Relaxed structures: CeTeCl

In CeTeCl, a fraction x of the Te atoms was replaced by Se. Every composition used one cell of 12 atoms with 4 of these sites, and the atoms and the lattice relaxed.

CeTeCl (P4/nmm), spin-polarized, relaxed in PBEsol (VASP):
{"group": "P4/nmm", "origin": 2, "cell": {"a": 4.399, "c": 8.133}, "sites": [["Ce", "2c", 0.25, 0.25, 0.7597], ["Cl", "2a", 0.25, 0.75, 0], ["Te", "2c", 0.25, 0.25, 0.3632]]}

Ce2TeSeCl2 (P4mm), spin-polarized, relaxed in PBEsol (VASP):
{"group": "P4mm", "cell": {"a": 4.335, "c": 7.925}, "sites": [["Ce", "1a", 0, 0, 0.7519], ["Ce", "1b", 0.5, 0.5, 0.2515], ["Cl", "2c", 0, 0.5, 0.9978], ["Se", "1b", 0.5, 0.5, 0.6403], ["Te", "1a", 0, 0, 0.3606]]}

CeSeCl (P4/nmm), spin-polarized, relaxed in PBEsol (VASP):
{"group": "P4/nmm", "origin": 2, "cell": {"a": 4.254, "c": 7.697}, "sites": [["Ce", "2c", 0.25, 0.25, 0.7392], ["Cl", "2a", 0.25, 0.75, 0], ["Se", "2c", 0.25, 0.25, 0.3576]]}
